Relaxed structures: Sr2FeTaO6

In Sr2FeTaO6, every Fe atom was replaced by In or Bi. Each began in the structure of Sr2FeTaO6, and the atoms and the lattice relaxed within its symmetry.

Sr2FeTaO6 (Fm-3m), spin-polarized, not the ground state, relaxed in PBEsol+U (VASP):
{"group": "Fm-3m", "cell": {"a": 7.916}, "sites": [["Fe", "4a", 0, 0, 0], ["O", "24e", 0, 0, 0.2505], ["Sr", "8c", 0.25, 0.25, 0.25], ["Ta", "4b", 0, 0, 0.5]]}

Sr2InTaO6 (Fm-3m), unstable to distortion according to a learned potential, relaxed in HSE06 (our DFT code):
{"group": "Fm-3m", "cell": {"a": 8.166}, "sites": [["In", "4a", 0, 0, 0], ["O", "24e", 0, 0, 0.2591], ["Sr", "8c", 0.25, 0.25, 0.25], ["Ta", "4b", 0, 0, 0.5]]}

Sr2InTaO6 (Fm-3m), unstable to distortion according to a learned potential, relaxed in SCAN (VASP):
{"group": "Fm-3m", "cell": {"a": 8.166}, "sites": [["In", "4a", 0, 0, 0], ["O", "24e", 0, 0, 0.259], ["Sr", "8c", 0.25, 0.25, 0.25], ["Ta", "4b", 0, 0, 0.5]]}

Sr2BiTaO6 (Fm-3m), unstable to distortion according to a learned potential, relaxed in PBEsol+U (VASP):
{"group": "Fm-3m", "cell": {"a": 8.498}, "sites": [["Bi", "4a", 0, 0, 0], ["O", "24e", 0, 0, 0.2678], ["Sr", "8c", 0.25, 0.25, 0.25], ["Ta", "4b", 0, 0, 0.5]]}

Sr2InTaO6 (Fm-3m), held on the lattice of Sr2FeTaO6, relaxed in HSE06 (our DFT code):
{"group": "Fm-3m", "cell": {"a": 7.946}, "sites": [["In", "4a", 0, 0, 0], ["O", "24e", 0, 0, 0.2574], ["Sr", "8c", 0.25, 0.25, 0.25], ["Ta", "4b", 0, 0, 0.5]]}

Sr2InTaO6 (Fm-3m), held on the lattice of Sr2FeTaO6, relaxed in PBEsol (our DFT code):
{"group": "Fm-3m", "cell": {"a": 7.92}, "sites": [["In", "4a", 0, 0, 0], ["O", "24e", 0, 0, 0.2571], ["Sr", "8c", 0.25, 0.25, 0.25], ["Ta", "4b", 0, 0, 0.5]]}

Sr2InTaO6 (Fm-3m), held on the lattice of Sr2FeTaO6, relaxed in r2SCAN (our DFT code):
{"group": "Fm-3m", "cell": {"a": 7.955}, "sites": [["In", "4a", 0, 0, 0], ["O", "24e", 0, 0, 0.2573], ["Sr", "8c", 0.25, 0.25, 0.25], ["Ta", "4b", 0, 0, 0.5]]}

Sr2InTaO6 (Fm-3m), held on the lattice of Sr2FeTaO6, relaxed in SCAN (VASP):
{"group": "Fm-3m", "cell": {"a": 7.94}, "sites": [["In", "4a", 0, 0, 0], ["O", "24e", 0, 0, 0.2573], ["Sr", "8c", 0.25, 0.25, 0.25], ["Ta", "4b", 0, 0, 0.5]]}
